Relaxed structures: Mo3Ge

Superlattices of Mo3Ge and W3Ge were built with (111) interfaces. Each has n planes of Mo and then n of W, and n was varied. Each stands free: its atoms and lattice relaxed, so the two kinds of layer share one in-plane lattice. The two pure crystals are given unstrained, in the same structure.

Mo3Ge (Pm-3n), relaxed in LAK (VASP):
{"group": "Pm-3n", "cell": {"a": 5.0}, "sites": [["Ge", "2a", 0, 0, 0], ["Mo", "6c", 0, 0.5, 0.25]]}

Mo3W3Ge2 (R32), 1 + 1 superlattice, relaxed in PBEsol (Quantum ESPRESSO):
{"group": "R32", "cell": {"a": 6.964, "c": 8.529}, "sites": [["Ge", "6c", 0, 0, 0.2468], ["Mo", "9d", 0, 0.2515, 0], ["W", "9e", 0, 0.7519, 0.5]]}

Mo3W3Ge2 (R32), 1 + 1 superlattice, relaxed in LAK (VASP):
{"group": "R32", "cell": {"a": 7.062, "c": 8.654}, "sites": [["Ge", "6c", 0, 0, 0.2532], ["Mo", "9e", 0, 0.2525, 0.5], ["W", "9d", 0, 0.7528, 0]]}

Mo3W3Ge2 (R-3), 2 + 2 superlattice, relaxed in PBEsol (Quantum ESPRESSO):
{"group": "R-3", "cell": {"a": 6.962, "c": 17.065}, "sites": [["Ge", "3a", 0, 0, 0], ["Ge", "3b", 0, 0, 0.5], ["Ge", "6c", 0, 0, 0.2505], ["Mo", "18f", 0.0021, 0.252, 0.3749], ["W", "18f", 0.0021, 0.752, 0.125]]}

W3Ge (Pm-3n), relaxed in r2SCAN (VASP):
{"group": "Pm-3n", "cell": {"a": 4.969}, "sites": [["Ge", "2a", 0, 0, 0], ["W", "6c", 0, 0.5, 0.25]]}

W3Ge (Pm-3n), relaxed in PBEsol (Quantum ESPRESSO):
{"group": "Pm-3n", "cell": {"a": 4.945}, "sites": [["Ge", "2a", 0, 0, 0], ["W", "6c", 0, 0.5, 0.25]]}

W3Ge (Pm-3n), relaxed in LAK (VASP):
{"group": "Pm-3n", "cell": {"a": 4.986}, "sites": [["Ge", "2a", 0, 0, 0], ["W", "6c", 0, 0.5, 0.25]]}
